Relaxed structures from a DFT study of 3C-SiC (F-43m) with B on 6.25% of the C sites (3.0×10²¹ cm⁻³); periodic array of neutral dopants, at the undoped r2SCAN lattice

They can include metastable forms, forms that only their symmetry keeps from distorting, and reference structures, such as a clean host or a free molecule. Many lattices were held, and may come from another functional.

A doped cell (BSi16C15), relaxed in r2SCAN on the undoped crystal's lattice:
{"group": "I-43m", "cell": {"a": 8.713}, "sites": [["B", "2a", 0, 0, 0], ["C", "6b", 0, 0, 0.5], ["C", "24g", 0.0001, 0.2519, 0.2519], ["Si", "8c", 0.1281, 0.1281, 0.8719], ["Si", "24g", 0.1242, 0.1242, 0.3747]]}

A doped cell (BSi16C15, net moment 0.6 μB), relaxed in r2SCAN on the undoped crystal's lattice:
{"group": "I-43m", "cell": {"a": 8.713}, "sites": [["B", "2a", 0, 0, 0], ["C", "6b", 0, 0, 0.5], ["C", "24g", 0.0001, 0.2519, 0.2519], ["Si", "8c", 0.1281, 0.1281, 0.8719], ["Si", "24g", 0.1242, 0.1242, 0.3747]]}
